Trigonal KV2Br6 from first principles

This crystal was derived from KV2Cl6 (P-31m) by replacing Cl by Br.

How was it computed?
We optimised the atoms and lattice with plane-wave r2SCAN in VASP, keeping the symmetry. For comparison we relaxed it with PBEsol (GPAW) and the machine-learned potential SevenNet-0.

Computing times, on virtual CPUs of a shared AMD EPYC server
Method | k-points | One run
r2SCAN (VASP) | 6×6×5 | not given
r2SCAN (GPAW) | 6×6×5 | 7 min on 8 CPUs
PBEsol (GPAW) | 6×6×5 | 3.1 min on 8 CPUs
HSE06 (VASP) | 3×3×3 | not given
SevenNet-0 | n/a | under 1 s on 1 CPU
One run is the wall time to compute the 9-atom cell from scratch, at fixed geometry with those k-points, plus any analysis of its bands, orbitals and charges, which differs between methods.

The formation energy's elemental references include the Br2 molecule. The density of states is a broadened average over interpolated bands, and can be 20% or more from the value at the Fermi level itself. The spins were started parallel, and another order may lie lower.

Where are the atoms?
The crystal is trigonal, P-31m (No. 162), with a = 6.734 Å, c = 7.207 Å. Its sites are Br 6k (0, 0.3717, 0.295); K 1a (0, 0, 0); V 2d (1/3, 2/3, 1/2).

What does the calculation predict?
Property | r2SCAN | PBEsol | SevenNet-0
Formation energy (eV/atom) | −1.525 | −1.218 | −1.230
Spin moment per atom (μB) | 0.56 | 0.56 | n/a
Volume per atom (Å³) | 31.45 | 30.49 | 32.56
Bulk modulus (GPa) | n/a | n/a | 15
Density of states within 0.4 eV of E_F (states/eV per atom) | 0.61 | 0.69 | n/a

It has no band gap in r2SCAN, and the states at the Fermi level are mainly V d. PBEsol+DMFT in the program w2dynamics has no result, as its self-consistent loop didn't settle.

What is known of its stability?
At 0 K, SevenNet-0 finds no imaginary vibration in a supercell of 72 atoms.